Relaxed structures: Ba5Ta4O15

In Ba5Ta4O15, one Ba atom in 5 (site 1 of 3) was replaced by Nb or Er. All runs used one cell of 24 atoms, in which the atoms and the lattice relaxed.

Ba5Ta4O15 (P-3m1), relaxed in MS1 (VASP):
{"group": "P-3m1", "cell": {"a": 5.818, "c": 11.906}, "sites": [["Ba", "1a", 0, 0, 0], ["Ba", "2d", "1/3", "2/3", 0.2109], ["Ba", "2d", "1/3", "2/3", 0.5675], ["O", "3e", 0, 0.5, 0], ["O", "6i", 0.163, 0.3259, 0.3856], ["O", "6i", 0.1693, 0.3385, 0.8097], ["Ta", "2c", 0, 0, 0.3134], ["Ta", "2d", "1/3", "2/3", 0.8963]]}

Nb substituting for Ba (site 1 of 3) in Ba5Ta4O15 (P-3m1), 1 in 5, spin-polarized, relaxed in PBEsol (our DFT code):
24
Lattice="5.7118 -0.0175 0.021 -2.871 4.9209 -0.0069 0.0427 0.0085 11.9391" pbc="T T T"
O 1.05 2.158 0.146
Nb 0.835 0.086 0.704
Ta 2.914 1.65 1.123
O 4.479 0.807 1.946
O 2.973 3.436 2.176
O 1.568 0.925 2.497
Ba 0.063 3.256 2.548
Ta 2.859 4.892 3.762
O -0.194 1.637 4.576
O 1.419 4.041 4.56
O -1.471 4.146 4.672
Ba 2.839 1.605 5.241
Ba -0.036 3.245 6.804
O 1.3 0.903 7.305
O 2.873 3.251 7.298
O 4.206 0.67 7.387
Ta 2.829 4.859 8.228
Ba 2.841 1.589 9.399
O -1.286 4.047 9.419
O -0.079 1.556 9.687
O 1.493 3.916 9.697
Ta -0.019 3.229 10.612
O 2.816 0.058 11.752
O 3.975 2.927 11.847
